Relaxed structures: MgLa2Pd2

One point defect at a time was put into MgLa2Pd2: Pd vacancy; O interstitial. The perfect cell has 30 atoms. Its lattice was held, and the atoms relaxed.

MgLa2Pd2 (P4/mbm), relaxed in r2SCAN+D3(BJ)-ATM:
{"group": "P4/mbm", "cell": {"a": 7.851, "c": 4.012}, "sites": [["La", "4g", 0.1715, 0.6715, 0], ["Mg", "2b", 0, 0, 0.5], ["Pd", "4h", 0.1312, 0.3688, 0.5]]}

A neutral Pd vacancy in MgLa2Pd2 (P4/mbm), 30-atom cell, relaxed in r2SCAN:
{"group": "Amm2", "cell": {"a": 12.069, "b": 11.167, "c": 11.167}, "sites": [["La", "2b", 0.5, 0, 0.3296], ["La", "2b", 0.5, 0, 0.6729], ["La", "4c", 0.1667, 0, 0.3278], ["La", "4c", 0.1679, 0, 0.6701], ["La", "4e", 0.5, 0.1722, 0.0013], ["La", "8f", 0.1675, 0.1722, 0.0002], ["Mg", "4d", 0, 0.2427, 0.2449], ["Mg", "8f", 0.3322, 0.25, 0.7502], ["Pd", "2a", 0, 0, 0.1248], ["Pd", "4c", 0.3306, 0, 0.87], ["Pd", "4c", 0.334, 0, 0.1312], ["Pd", "4d", 0, 0.132, 0.5021], ["Pd", "8f", 0.3318, 0.1308, 0.5018]]}

A neutral Pd vacancy in MgLa2Pd2 (P4/mbm), 30-atom cell, relaxed in PBEsol:
{"group": "Amm2", "cell": {"a": 12.004, "b": 10.966, "c": 10.966}, "sites": [["La", "2b", 0.5, 0, 0.3312], ["La", "2b", 0.5, 0, 0.6714], ["La", "4c", 0.1667, 0, 0.3289], ["La", "4c", 0.1676, 0, 0.6695], ["La", "4e", 0.5, 0.1708, 0.0009], ["La", "8f", 0.1675, 0.1708, 0.0003], ["Mg", "4d", 0, 0.2427, 0.2455], ["Mg", "8f", 0.3324, 0.2498, 0.2502], ["Pd", "2a", 0, 0, 0.124], ["Pd", "4c", 0.3308, 0, 0.8693], ["Pd", "4c", 0.3339, 0, 0.1317], ["Pd", "4d", 0, 0.1324, 0.502], ["Pd", "8f", 0.3315, 0.1314, 0.5019]]}

A neutral Pd vacancy in MgLa2Pd2 (P4/mbm), 30-atom cell, relaxed in r2SCAN+D3(BJ)-ATM:
{"group": "Amm2", "cell": {"a": 12.036, "b": 11.102, "c": 11.102}, "sites": [["La", "2b", 0.5, 0, 0.3299], ["La", "2b", 0.5, 0, 0.6727], ["La", "4c", 0.1666, 0, 0.3279], ["La", "4c", 0.1672, 0, 0.6709], ["La", "4e", 0.5, 0.1722, 0.0012], ["La", "8f", 0.1672, 0.1718, 0.9999], ["Mg", "4d", 0, 0.2428, 0.2451], ["Mg", "8f", 0.3321, 0.25, 0.2501], ["Pd", "2a", 0, 0, 0.1245], ["Pd", "4c", 0.3308, 0, 0.8696], ["Pd", "4c", 0.3341, 0, 0.1316], ["Pd", "4d", 0, 0.1323, 0.5021], ["Pd", "8f", 0.3316, 0.1311, 0.5019]]}

A neutral O interstitial in MgLa2Pd2 (P4/mbm), 30-atom cell, relaxed in r2SCAN:
31
Lattice="7.8963 0 0 0 7.8963 0 0 0 12.0695" pbc="T T T"
La 2.622 1.361 0.003
La 6.578 2.6 0.003
La 1.384 5.317 0.003
La 5.34 6.556 0.003
Pd 5.051 0.989 2.009
Pd 1.011 2.889 2.009
Mg 3.981 3.958 1.992
Pd 6.951 5.029 2.009
Pd 2.911 6.929 2.009
Mg 0.033 0.01 2.123
La 2.733 1.524 4.023
La 6.416 2.711 4.023
O 3.982 3.959 4.023
La 1.546 5.206 4.023
La 5.228 6.393 4.023
Mg 0.033 0.01 5.923
Pd 5.051 0.989 6.037
Pd 1.011 2.889 6.037
Pd 6.951 5.029 6.037
Pd 2.911 6.929 6.037
Mg 3.981 3.958 6.054
La 2.622 1.361 8.043
La 6.578 2.6 8.043
La 1.384 5.317 8.043
La 5.34 6.556 8.043
Mg 0.033 0.01 10.058
Pd 5.017 1.049 10.058
Pd 1.072 2.923 10.058
Mg 3.981 3.959 10.058
Pd 6.89 4.995 10.058
Pd 2.945 6.868 10.058

A neutral O interstitial in MgLa2Pd2 (P4/mbm), 30-atom cell, relaxed in PBEsol:
31
Lattice="7.7539 0 0 0 7.7539 0 0 0 12.0042" pbc="T T T"
La 2.584 1.322 0.003
La 6.474 2.562 0.003
La 1.344 5.213 0.003
La 5.235 6.452 0.003
Pd 4.964 0.976 1.994
Pd 0.998 2.833 1.994
Mg 3.909 3.887 1.951
Pd 6.821 4.942 1.994
Pd 2.854 6.799 1.994
Mg 0.032 0.01 2.111
La 2.695 1.491 4.001
La 6.305 2.674 4.001
O 3.911 3.888 4.001
La 1.513 5.101 4.001
La 5.122 6.282 4.001
Mg 0.032 0.01 5.892
Pd 4.964 0.976 6.009
Pd 0.998 2.833 6.008
Pd 6.821 4.942 6.009
Pd 2.854 6.799 6.009
Mg 3.909 3.887 6.052
La 2.584 1.322 8
La 6.474 2.562 8
La 1.344 5.213 8
La 5.235 6.452 8
Mg 0.032 0.01 10.003
Pd 4.928 1.038 10.003
Pd 1.06 2.868 10.003
Mg 3.909 3.887 10.003
Pd 6.759 4.906 10.003
Pd 2.89 6.737 10.003

A neutral O interstitial in MgLa2Pd2 (P4/mbm), 30-atom cell, relaxed in r2SCAN+D3(BJ)-ATM:
31
Lattice="7.8506 0 0 0 7.8506 0 0 0 12.0359" pbc="T T T"
La 2.608 1.353 0.004
La 6.541 2.586 0.004
La 1.375 5.286 0.004
La 5.308 6.519 0.004
Pd 5.026 0.985 2.004
Pd 1.007 2.868 2.004
Mg 3.958 3.936 1.982
Pd 6.909 5.004 2.004
Pd 2.89 6.887 2.004
Mg 0.033 0.01 2.118
La 2.718 1.512 4.012
La 6.382 2.696 4.012
O 3.959 3.936 4.012
La 1.534 5.176 4.012
La 5.198 6.359 4.012
Mg 0.033 0.01 5.906
Pd 5.026 0.985 6.02
Pd 1.007 2.868 6.02
Mg 3.958 3.936 6.042
Pd 6.909 5.004 6.02
Pd 2.89 6.887 6.02
La 2.608 1.353 8.02
La 6.541 2.586 8.02
La 1.375 5.286 8.02
La 5.308 6.519 8.02
Mg 0.033 0.01 10.03
Pd 4.991 1.045 10.03
Pd 1.068 2.903 10.03
Mg 3.958 3.936 10.03
Pd 6.848 4.968 10.03
Pd 2.925 6.826 10.03
